Crystal record: AsP5 (Cm)

The starting structure is a calculated one from the Alexandria database (agm005476453).

How was it computed?
VASP relaxed the cell in r2SCAN+D3(BJ), with PBE PAW potentials (P, As), a 450 eV cutoff, Gaussian smearing of 0.1 eV. That geometry also served for the hybrid HSE06+D3(BJ) (VASP).

Computing times, on virtual CPUs of a shared Intel Xeon server
Method | k-points | One run
r2SCAN+D3(BJ) (VASP) | 11×11×11 | 4.6 min on 4 CPUs
r2SCAN+D4 (VASP) | 11×11×11 | 8.3 min on 1 CPU
TASK (VASP) | 11×11×11 | 5.3 min on 2 CPUs
r2SCAN0 (VASP) | 5×5×5 | 4 min on 12 CPUs
HSE06+D3(BJ) (VASP) | 5×5×5 | 9.3 min on 16 CPUs
One run is the wall time to compute the 6-atom cell from scratch, at fixed geometry with those k-points, plus any analysis of its bands, orbitals and charges, which differs between methods. Semilocal runs correct the energies, forces and stresses of r2SCAN0 (VASP) and HSE06+D3(BJ) (VASP) for a coarse k-mesh, and a single run's time leaves them out.

The formation energy's elemental references include orthorhombic P. For the thermal conductivity, force constants were fitted to randomly displaced supercells, with k-meshes of their own, for the phonons' Boltzmann equation with three-phonon, four-phonon and isotope scattering. The crystal is perfect, ordered and at its 0 K volume, and conduction and scattering by electrons are left out. With r2SCAN or PBEsol, half of about 90 measured crystals came within a fifth and nine in ten within a factor of 2, not counting the softest and most anharmonic, for which no value is given. Where no program gave Born charges under r2SCAN, PBEsol's were used, which in eleven tests changed a value by up to 4%. In about ten layered crystals, r2SCAN with dispersion was typically 40% too high along the layers, and 0.8 to 2.2 times the measured value across them. A random alloy can conduct several times less than an ordered one, and tens of times less if its masses differ widely. A learned potential lacks long-range dipole forces, and is typically 10 to 25% from DFT. The HSE06+D3(BJ) k-mesh is coarse, which can put its gap about 0.05 eV off.

Where are the atoms?
data_AsP5
_symmetry_space_group_name_H-M 'Cm'
_symmetry_Int_Tables_number 8
_cell_length_a 10.678
_cell_length_b 3.339
_cell_length_c 8.051
_cell_angle_alpha 90
_cell_angle_beta 121.63
_cell_angle_gamma 90
loop_
_atom_site_label
_atom_site_fract_x
_atom_site_fract_y
_atom_site_fract_z
P1 0.967 0 0.5057
P2 0.746 0 0.8555
P3 0.5788 0 0.2265
P4 0.4021 0 0.2937
P5 0.2122 0 0.649
As1 0.0057 0 0.9932

What is known of its stability?
At 0 K, r2SCAN+D3(BJ) finds no imaginary vibration at the zone centre. In r2SCAN+D3(BJ) it is unstable against its elements.

What does the calculation predict?
Method | Band gap (eV) | Formation energy (eV/atom) | Volume per atom (Å³) | Mean lattice thermal conductivity at 300 K (W/(m K))
r2SCAN+D3(BJ) | 0.39 | 0.034 | 20.37 | 22.1
HSE06+D3(BJ) | 0.74 | n/a | n/a | n/a

In r2SCAN+D3(BJ) the valence edge is mainly P p; the conduction edge is mainly P p and As p. r2SCAN0 typically makes a semiconductor's gap 0.7 eV too wide. The hybrid r2SCAN0 in the program VASP disagrees on the band gap, giving 1.50 eV. Rev-vdW-DF2 in the program VASP disagrees on the mean lattice thermal conductivity at 300 K, giving 14.1 W/(m K).